Relaxed structures: VRuSb

Films of VRuSb with (110) faces were cut to different thicknesses. Each has the bulk's composition, and bare surfaces. The in-plane lattice was held at the bulk's, and all atoms relaxed.

VRuSb (F-43m), relaxed in r2SCAN:
{"group": "F-43m", "cell": {"a": 6.007}, "sites": [["Ru", "4c", 0.25, 0.25, 0.25], ["Sb", "4b", 0, 0, 0.5], ["V", "4a", 0, 0, 0]]}

VRuSb (F-43m), relaxed in r2SCAN+rVV10:
{"group": "F-43m", "cell": {"a": 5.991}, "sites": [["Ru", "4c", 0.25, 0.25, 0.25], ["Sb", "4b", 0, 0, 0.5], ["V", "4a", 0, 0, 0]]}

The (110) surface of VRuSb (F-43m), 6.3 Å film, relaxed in r2SCAN:
9
Lattice="6.0073 0 0 0 4.2478 0 0 0 17.2232" pbc="T T F"
Sb 0.162 2.124 6.254
Ru 4.509 0 6.658
V 3.022 2.124 6.687
Sb 2.869 0 8.612
V 5.796 0 8.612
Ru 1.481 2.124 8.612
V 3.022 2.124 10.536
Ru 4.509 0 10.565
Sb 0.162 2.124 10.969

The (110) surface of VRuSb (F-43m), 6.3 Å film, relaxed in PBEsol:
9
Lattice="5.9725 0 0 0 4.2232 0 0 0 17.2232" pbc="T T F"
Sb 0.165 2.112 6.266
Ru 4.47 0 6.656
V 3.019 2.112 6.709
Sb 2.847 0 8.612
V 5.782 0 8.612
Ru 1.446 2.112 8.612
V 3.019 2.112 10.515
Ru 4.47 0 10.567
Sb 0.165 2.112 10.958

The (110) surface of VRuSb (F-43m), 6.3 Å film, relaxed in r2SCAN+rVV10:
9
Lattice="5.9907 0 0 0 4.2361 0 0 0 17.2232" pbc="T T F"
Sb 0.164 2.118 6.254
Ru 4.495 0 6.657
V 3.015 2.118 6.688
Sb 2.861 0 8.612
V 5.781 0 8.612
Ru 1.47 2.118 8.612
V 3.015 2.118 10.536
Ru 4.495 0 10.566
Sb 0.164 2.118 10.969

The (110) surface of VRuSb (F-43m), 8.4 Å film, relaxed in r2SCAN:
12
Lattice="6.0073 0 0 0 4.2478 0 0 0 19.3348" pbc="T T F"
Sb 0.161 2.124 6.195
Ru 4.526 0 6.696
V 3.029 2.124 6.707
V 5.9 0 8.49
Ru 1.482 2.124 8.516
Sb 2.925 0 8.722
Sb 5.929 2.124 10.613
Ru 4.486 0 10.819
V 2.896 2.124 10.845
V 0.025 0 12.628
Ru 1.522 2.124 12.639
Sb 3.165 0 13.139

The (110) surface of VRuSb (F-43m), 8.4 Å film, relaxed in PBEsol:
12
Lattice="5.9725 0 0 0 4.2232 0 0 0 19.3348" pbc="T T F"
Sb 0.148 2.112 6.225
Ru 4.479 0 6.704
V 3.031 2.112 6.727
V 5.883 0 8.499
Ru 1.469 2.112 8.516
Sb 2.908 0 8.738
Sb 5.894 2.112 10.597
Ru 4.456 0 10.819
V 2.896 2.112 10.836
V 0.044 0 12.608
Ru 1.493 2.112 12.63
Sb 3.134 0 13.11

The (110) surface of VRuSb (F-43m), 8.4 Å film, relaxed in r2SCAN+rVV10:
12
Lattice="5.9907 0 0 0 4.2361 0 0 0 19.3348" pbc="T T F"
Sb 0.165 2.118 6.201
Ru 4.511 0 6.696
V 3.024 2.118 6.709
V 5.882 0 8.496
Ru 1.474 2.118 8.522
Sb 2.916 0 8.722
Sb 5.912 2.118 10.613
Ru 4.469 0 10.813
V 2.886 2.118 10.839
V 0.029 0 12.626
Ru 1.516 2.118 12.639
Sb 3.16 0 13.134

The (110) surface of VRuSb (F-43m), 10.6 Å film, relaxed in r2SCAN:
15
Lattice="6.0073 0 0 0 4.2478 0 0 0 21.4464" pbc="T T F"
Sb 0.188 2.124 6.208
Ru 4.542 0 6.664
V 3.032 2.124 6.693
V 5.893 0 8.516
Ru 1.494 2.124 8.553
Sb 2.926 0 8.656
Ru 4.456 0 10.723
V 2.962 2.124 10.723
Sb 5.99 2.124 10.723
Sb 2.926 0 12.791
V 5.893 0 12.93
Ru 1.494 2.124 12.893
Ru 4.542 0 14.782
V 3.032 2.124 14.754
Sb 0.188 2.124 15.238

The (110) surface of VRuSb (F-43m), 10.6 Å film, relaxed in PBEsol:
15
Lattice="5.9725 0 0 0 4.2232 0 0 0 21.4464" pbc="T T F"
Sb 0.182 2.112 6.236
Ru 4.504 0 6.675
V 3.029 2.112 6.719
V 5.868 0 8.534
Ru 1.475 2.112 8.563
Sb 2.908 0 8.672
Ru 4.437 0 10.723
V 2.946 2.112 10.723
Sb 5.96 2.112 10.723
Sb 2.908 0 12.775
V 5.868 0 12.913
Ru 1.475 2.112 12.883
V 3.029 2.112 14.727
Ru 4.504 0 14.771
Sb 0.182 2.112 15.21

The (110) surface of VRuSb (F-43m), 10.6 Å film, relaxed in r2SCAN+rVV10:
15
Lattice="5.9907 0 0 0 4.2361 0 0 0 21.4464" pbc="T T F"
Sb 0.192 2.118 6.215
Ru 4.528 0 6.667
V 3.03 2.118 6.698
V 5.877 0 8.524
Ru 1.485 2.118 8.561
Sb 2.918 0 8.659
Ru 4.443 0 10.723
V 2.95 2.118 10.723
Sb 5.971 2.118 10.723
Sb 2.918 0 12.787
V 5.877 0 12.922
Ru 1.485 2.118 12.885
V 3.03 2.118 14.749
Ru 4.528 0 14.779
Sb 0.192 2.118 15.231

The (110) surface of VRuSb (F-43m), 12.7 Å film, relaxed in r2SCAN:
18
Lattice="6.0073 0 0 0 4.2478 0 0 0 23.558" pbc="T T F"
Sb 0.189 2.124 6.191
Ru 4.551 0 6.672
V 3.043 2.124 6.691
V 5.908 0 8.494
Ru 1.503 2.124 8.522
Sb 2.941 0 8.681
Sb 5.97 2.124 10.651
Ru 4.463 0 10.778
V 2.972 2.124 10.762
V 5.976 0 12.796
Ru 1.459 2.124 12.78
Sb 2.966 0 12.907
Sb 5.944 2.124 14.877
Ru 4.506 0 15.036
V 2.904 2.124 15.064
V 0.039 0 16.867
Ru 1.547 2.124 16.886
Sb 3.193 0 17.367

The (110) surface of VRuSb (F-43m), 12.7 Å film, relaxed in PBEsol:
18
Lattice="5.9725 0 0 0 4.2232 0 0 0 23.558" pbc="T T F"
Sb 0.179 2.112 6.228
Ru 4.509 0 6.69
V 3.039 2.112 6.721
V 5.884 0 8.518
Ru 1.486 2.112 8.538
Sb 2.924 0 8.705
Sb 5.936 2.112 10.655
Ru 4.441 0 10.786
V 2.958 2.112 10.768
V 5.944 0 12.79
Ru 1.454 2.112 12.772
Sb 2.95 0 12.903
Sb 5.91 2.112 14.853
Ru 4.472 0 15.02
V 2.898 2.112 15.04
V 0.053 0 16.837
Ru 1.523 2.112 16.868
Sb 3.165 0 17.33

The (110) surface of VRuSb (F-43m), 12.7 Å film, relaxed in r2SCAN+rVV10:
18
Lattice="5.9907 0 0 0 4.2361 0 0 0 23.558" pbc="T T F"
Sb 0.194 2.118 6.2
Ru 4.536 0 6.677
V 3.04 2.118 6.698
V 5.891 0 8.505
Ru 1.494 2.118 8.533
Sb 2.932 0 8.686
Sb 5.952 2.118 10.656
Ru 4.45 0 10.778
V 2.962 2.118 10.763
V 5.957 0 12.795
Ru 1.454 2.118 12.78
Sb 2.957 0 12.902
Sb 5.928 2.118 14.872
Ru 4.49 0 15.025
V 2.896 2.118 15.053
V 0.044 0 16.86
Ru 1.541 2.118 16.881
Sb 3.189 0 17.358
